Crystal record: YScPd4Sn2 (R-3m)

The starting structure is a calculated one from the Alexandria database (agm004792245).

Structure relaxed by r2SCAN in our DFT code. Also run on that structure: the hybrid HSE06 (our DFT code). Relaxed separately: PBEsol (our DFT code) and the machine-learned potential PET-OMAD-S.

Computing times, on virtual CPUs of a shared AMD EPYC server
Method | k-points | One run
r2SCAN (our DFT code) | 9×9×9 | 80 s on 1 CPU
r2SCAN (VASP) | 9×9×9 | not given
PBEsol (our DFT code) | 9×9×9 | 50 s on 1 CPU
r2SCAN+SOC (our DFT code) | 9×9×9 | 2 min on 2 CPUs
OFR2 (VASP) | 9×9×9 | not given
HSE06 (our DFT code) | 9×9×9 | 46 s on 16 CPUs
PET-OMAD-S | n/a | under 1 s on 1 CPU
One run is the wall time to compute the 8-atom cell from scratch, at fixed geometry with those k-points, plus any analysis of its bands, orbitals and charges, which differs between methods.

HSE06 tends to make a metal's bands too wide and its moments too large, so a GGA is often nearer to measurement. The density of states is a broadened average over interpolated bands, and can be 20% or more from the value at the Fermi level itself.

Property | r2SCAN | HSE06 | PBEsol | PET-OMAD-S
Formation energy (eV/atom) | −0.902 | n/a | −0.905 | −0.911
Volume per atom (Å³) | 18.48 | n/a | 18.00 | 17.95
Bulk modulus (GPa) | n/a | n/a | 124 | 116
Density of states at E_F (states/eV per atom) | 0.46 | 0.37 | 0.50 | n/a
Shear modulus (GPa) | n/a | n/a | 32 | 34
Debye temperature from elasticity (K) | n/a | n/a | 241 | 245
Highest phonon at Γ (cm⁻¹) | n/a | n/a | 239 | 230

It has no band gap in r2SCAN. It has none in HSE06 either.

At 0 K, PBEsol finds no imaginary vibration at the zone centre, though PET-OMAD-S finds a vibration that is very soft or unstable.

data_YScPd4Sn2
_symmetry_space_group_name_H-M 'R-3m'
_symmetry_Int_Tables_number 166
_cell_length_a 4.657
_cell_length_b 4.657
_cell_length_c 23.606
_cell_angle_alpha 90
_cell_angle_beta 90
_cell_angle_gamma 120
loop_
_atom_site_label
_atom_site_fract_x
_atom_site_fract_y
_atom_site_fract_z
Sc1 0 0 0.5
Y1 0 0 0
Pd1 0 0 0.1271
Pd2 0 0 0.3859
Sn1 0 0 0.2482